Relaxed structures: Ta

In pure Ta, one Ta atom in 32 was replaced by V or W. All runs used one cell of 32 atoms, in which the atoms and the lattice relaxed.

V substituting for Ta in Ta (Im-3m), 1 in 32, relaxed in PBEsol (VASP):
{"group": "Fm-3m", "cell": {"a": 13.095}, "sites": [["Ta", "4b", 0, 0, 0.5], ["Ta", "8c", 0.25, 0.25, 0.25], ["Ta", "24d", 0, 0.25, 0.25], ["Ta", "24e", 0, 0, 0.2501], ["Ta", "32f", 0.1228, 0.1228, 0.1228], ["Ta", "32f", 0.1255, 0.1255, 0.3745], ["V", "4a", 0, 0, 0]]}

W substituting for Ta in Ta (Im-3m), 1 in 32, relaxed in PBEsol (VASP):
{"group": "Fm-3m", "cell": {"a": 13.11}, "sites": [["Ta", "4b", 0, 0, 0.5], ["Ta", "8c", 0.25, 0.25, 0.25], ["Ta", "24d", 0, 0.25, 0.25], ["Ta", "24e", 0, 0, 0.2517], ["Ta", "32f", 0.1232, 0.1232, 0.1232], ["Ta", "32f", 0.1254, 0.1254, 0.3746], ["W", "4a", 0, 0, 0]]}
